Relaxed structures: InAlAsSb

In InAlAsSb, one Al atom in 7 was replaced by Ga or Ge. All runs used one cell of 28 atoms, in which the atoms and the lattice relaxed.

Ga substituting for Al in InAlAsSb (R3m), 1 in 7, relaxed in PBEsol (VASP):
{"group": "R3", "cell": {"a": 11.395, "c": 21.343}, "sites": [["Al", "9b", 0.0477, 0.8096, 0.6611], ["Al", "9b", 0.1428, 0.4285, 0.9944], ["As", "3a", 0, 0, 0.6297], ["As", "9b", 0.0475, 0.8094, 0.2965], ["As", "9b", 0.1428, 0.4286, 0.6298], ["Ga", "3a", 0, 0, 0.996], ["In", "3a", 0, 0, 0.5062], ["In", "9b", 0.0477, 0.8088, 0.1729], ["In", "9b", 0.1429, 0.4287, 0.5065], ["Sb", "3a", 0, 0, 0.12], ["Sb", "9b", 0.0475, 0.8097, 0.7857], ["Sb", "9b", 0.1426, 0.4287, 0.1191]]}

Ge substituting for Al in InAlAsSb (R3m), 1 in 7, relaxed in PBEsol (VASP):
{"group": "R3", "cell": {"a": 11.455, "c": 21.257}, "sites": [["Al", "9b", 0.0446, 0.8101, 0.6615], ["Al", "9b", 0.1412, 0.433, 0.9939], ["As", "3a", 0, 0, 0.6299], ["As", "9b", 0.0429, 0.8068, 0.2962], ["As", "9b", 0.1341, 0.4165, 0.6311], ["Ge", "3a", 0, 0, 0.9919], ["In", "3a", 0, 0, 0.5062], ["In", "9b", 0.0473, 0.8083, 0.1719], ["In", "9b", 0.1418, 0.4263, 0.5075], ["Sb", "3a", 0, 0, 0.1186], ["Sb", "9b", 0.0477, 0.8115, 0.7868], ["Sb", "9b", 0.1432, 0.4291, 0.1189]]}
